Relaxed structures: Sn4S7Se

A uniaxial stress strained Sn4S7Se along [11-20]. Positive strain is tensile. Indices refer to the conventional cell of the ordered crystal (R3m). On the cubic axes of the simpler crystal in which S and Se aren't told apart, [11-20] is of the type <110>. The atoms and the rest of the lattice relaxed, so that the only stress is the imposed one.

Sn4S7Se (R3m), -1.2% uniaxial strain along [11-20], relaxed in PBEsol (VASP):
{"group": "Cm", "cell": {"a": 12.717, "b": 7.305, "c": 7.336, "beta": 124.59}, "sites": [["S", "2a", 0.3725, 0.5, 0.6167], ["S", "2a", 0.3731, 0.5, 0.1238], ["S", "2a", 0.3798, 0, 0.1323], ["S", "4b", 0.1221, 0.2533, 0.6203], ["S", "4b", 0.1292, 0.2525, 0.1278], ["Se", "2a", 0.3693, 0, 0.634], ["Sn", "2a", 0.1261, 0.5, 0.3742], ["Sn", "2a", 0.1263, 0.5, 0.876], ["Sn", "4b", 0.3752, 0.2511, 0.3734]]}

Sn4S7Se (R3m), +1.2% uniaxial strain along [11-20], relaxed in PBEsol (VASP):
{"group": "Cm", "cell": {"a": 12.626, "b": 7.482, "c": 7.335, "beta": 124.86}, "sites": [["S", "2a", 0.374, 0.5, 0.6163], ["S", "2a", 0.375, 0.5, 0.1281], ["S", "2a", 0.378, 0, 0.1332], ["S", "4b", 0.124, 0.2583, 0.622], ["S", "4b", 0.1275, 0.2576, 0.1258], ["Se", "2a", 0.3673, 0, 0.6295], ["Sn", "2a", 0.1259, 0.5, 0.3738], ["Sn", "2a", 0.1265, 0.5, 0.876], ["Sn", "4b", 0.3752, 0.2513, 0.3737]]}

Sn4S7Se (R3m), +2.4% uniaxial strain along [11-20], relaxed in PBEsol (VASP):
{"group": "Cm", "cell": {"a": 12.579, "b": 7.571, "c": 7.334, "beta": 125.0}, "sites": [["S", "2a", 0.3749, 0.5, 0.6162], ["S", "2a", 0.376, 0.5, 0.1302], ["S", "2a", 0.377, 0, 0.1336], ["S", "4b", 0.1249, 0.2607, 0.6229], ["S", "4b", 0.1266, 0.2601, 0.1248], ["Se", "2a", 0.3662, 0, 0.6272], ["Sn", "2a", 0.1258, 0.5, 0.3736], ["Sn", "2a", 0.1266, 0.5, 0.876], ["Sn", "4b", 0.3753, 0.2514, 0.3739]]}

Sn4S7Se (R3m), +2.4% uniaxial strain along [11-20], other dimensions held, relaxed in PBEsol (VASP):
{"group": "Cm", "cell": {"a": 12.67, "b": 7.571, "c": 7.335, "beta": 124.72}, "sites": [["S", "2a", 0.3732, 0.5, 0.6146], ["S", "2a", 0.3743, 0.5, 0.1283], ["S", "2a", 0.3787, 0, 0.135], ["S", "4b", 0.1232, 0.2605, 0.6213], ["S", "4b", 0.1282, 0.26, 0.1264], ["Se", "2a", 0.368, 0, 0.6292], ["Sn", "2a", 0.1258, 0.5, 0.3737], ["Sn", "2a", 0.1266, 0.5, 0.8761], ["Sn", "4b", 0.3752, 0.2515, 0.3738]]}
